Mg7Gd13Co4 (R3m)

The starting structure is that of Mg7Dy13Co4 (R3m), with Dy replaced by Gd.

Method
VASP relaxed the atoms and the lattice in PBE+U, with PBE PAW potentials (Mg, Co, Gd), a 520 eV cutoff, Gaussian smearing of 0.1 eV, U = 6 eV on Gd f and 4×4×4 k-points along the computed cell's own vectors. The spins are collinear and spin–orbit coupling is left out, so no moment has an orbital part. An atom's moment is the part within a sphere round it, so the atoms' moments needn't add up to the cell's. In a test, such moments on V to Ni lay typically 0.2 to 0.4 μB from measured ordered moments.

Computing times, on virtual CPUs of a shared Intel Xeon server
Method | k-points | Work | Runs | Total CPU time
PBE+U (VASP) | 4×4×4 | 1 cell of 24 atoms, relaxed | 3 | 64 h
A total includes any relaxation, mostly from another method's geometry, and further runs for band edges, spin states, other properties or references, whose cells and meshes can differ.

The PBE+U formation energy is against the pure elements, each relaxed by the same method, and has no fitted corrections. In a test on known compounds, such values lay typically 0.05 eV per atom from measured enthalpies, and over 0.18 in one case of ten. It doesn't show whether the crystal is stable against other compounds.

Structure
The crystal is trigonal (R3m). Its 24-atom cell in fractional coordinates:
a, b, c = 9.643, 9.643, 9.643 Å; α, β, γ = 59.58°, 59.58°, 59.58°
Mg 0.5786 0.5786 0.5786
Mg 0.5834 0.2552 0.5834
Mg 0.2552 0.5834 0.5834
Mg 0.5834 0.5834 0.2552
Mg 0.938 0.938 0.5607
Mg 0.5607 0.938 0.938
Mg 0.938 0.5607 0.938
Co 0.1391 0.1391 0.1391
Co 0.1405 0.5848 0.1405
Co 0.5848 0.1405 0.1405
Co 0.1405 0.1405 0.5848
Gd 0.1895 0.1895 0.8125
Gd 0.8125 0.1895 0.1895
Gd 0.1895 0.8125 0.1895
Gd 0.809 0.809 0.1844
Gd 0.1844 0.809 0.809
Gd 0.809 0.1844 0.809
Gd 0.3456 0.3456 0.3456
Gd 0.3422 0.9671 0.3422
Gd 0.9671 0.3422 0.3422
Gd 0.3422 0.3422 0.9671
Gd 0.5641 0.5641 0.9384
Gd 0.9384 0.5641 0.5641
Gd 0.5641 0.9384 0.5641

Spin moments in μB, in the same order of atoms:
PBE+U: 0.00 0.01 0.01 0.01 0.00 0.00 0.00 −0.49 −0.54 −0.54 −0.54 7.04 7.04 7.04 7.08 7.08 7.08 7.06 7.04 7.04 7.04 7.14 7.14 7.14

Results
Net spin moment of the 24-atom cell: PBE+U gives 98.34 μB
Formation energy: PBE+U gives −0.106 eV/atom
Volume: PBE+U gives 26.16 Å³ per atom

In PBE+U the state given has antiparallel spins that don't cancel, and no gap or one of under 0.1 eV. Its spins started with sizes of 2.5 μB on Co and 7 μB on Gd. The crystal was first relaxed from a start with the spin of Gd opposed to those of the 3d metals, and one other pattern of signs was then tried at that geometry. That ended with much the same moments as the first. An order that wasn't tried may lie lower. The relaxation kept the symmetry of the atoms and their starting spins. Any distortions of under 0.02 Å were then averaged out.